Relaxed structures: Pd

One point defect at a time was put into pure Pd: Pd vacancy; Pd interstitial; C interstitial. The perfect cell has 27 atoms. Its lattice was held, and the atoms relaxed.

A neutral C interstitial in Pd (Fm-3m), 27-atom cell, relaxed in PBEsol (VASP):
{"group": "Fm-3m", "cell": {"a": 11.619}, "sites": [["C", "4b", 0, 0, 0.5], ["Pd", "4a", 0, 0, 0], ["Pd", "24e", 0, 0, 0.3288], ["Pd", "32f", 0.1677, 0.1677, 0.3323], ["Pd", "48h", 0, 0.1667, 0.1667]]}
